Relaxed structures: V3Pt

In V3Pt, one V atom in 24 was replaced by Nb or Ta. All runs used one cell of 32 atoms, in which the atoms and the lattice relaxed.

Nb substituting for V in V3Pt (Pm-3n), 1 in 24, relaxed in r2SCAN:
{"group": "I-4m2", "cell": {"a": 9.605, "c": 9.605}, "sites": [["Nb", "2d", 0, 0.5, 0.75], ["Pt", "8i", 0, 0.2466, 0.8769], ["Pt", "8i", 0, 0.2499, 0.3745], ["V", "2a", 0, 0, 0], ["V", "2b", 0, 0, 0.5], ["V", "2c", 0, 0.5, 0.25], ["V", "4e", 0, 0, 0.2497], ["V", "4f", 0, 0.5, 0.008], ["V", "16j", 0.1247, 0.2501, 0.1249], ["V", "16j", 0.1261, 0.2476, 0.6241]]}

Nb substituting for V in V3Pt (Pm-3n), 1 in 24, relaxed in PBEsol:
{"group": "I-4m2", "cell": {"a": 9.544, "c": 9.548}, "sites": [["Nb", "2d", 0, 0.5, 0.75], ["Pt", "8i", 0, 0.2467, 0.877], ["Pt", "8i", 0, 0.2499, 0.3744], ["V", "2a", 0, 0, 0], ["V", "2b", 0, 0, 0.5], ["V", "2c", 0, 0.5, 0.25], ["V", "4e", 0, 0, 0.2498], ["V", "4f", 0, 0.5, 0.0076], ["V", "16j", 0.1247, 0.2502, 0.125], ["V", "16j", 0.1258, 0.2477, 0.624]]}

Ta substituting for V in V3Pt (Pm-3n), 1 in 24, relaxed in r2SCAN:
{"group": "I-4m2", "cell": {"a": 9.598, "c": 9.619}, "sites": [["Pt", "8i", 0, 0.2474, 0.8762], ["Pt", "8i", 0, 0.2495, 0.3741], ["Ta", "2d", 0, 0.5, 0.75], ["V", "2a", 0, 0, 0], ["V", "2b", 0, 0, 0.5], ["V", "2c", 0, 0.5, 0.25], ["V", "4e", 0, 0, 0.2492], ["V", "4f", 0, 0.5, 0.0108], ["V", "16j", 0.1245, 0.2498, 0.1246], ["V", "16j", 0.1257, 0.2479, 0.6239]]}

Ta substituting for V in V3Pt (Pm-3n), 1 in 24, relaxed in PBEsol:
{"group": "I-4m2", "cell": {"a": 9.538, "c": 9.562}, "sites": [["Pt", "8i", 0, 0.2474, 0.8765], ["Pt", "8i", 0, 0.2496, 0.3739], ["Ta", "2d", 0, 0.5, 0.75], ["V", "2a", 0, 0, 0], ["V", "2b", 0, 0, 0.5], ["V", "2c", 0, 0.5, 0.25], ["V", "4e", 0, 0, 0.2493], ["V", "4f", 0, 0.5, 0.0102], ["V", "16j", 0.1246, 0.25, 0.1247], ["V", "16j", 0.1255, 0.2479, 0.6238]]}
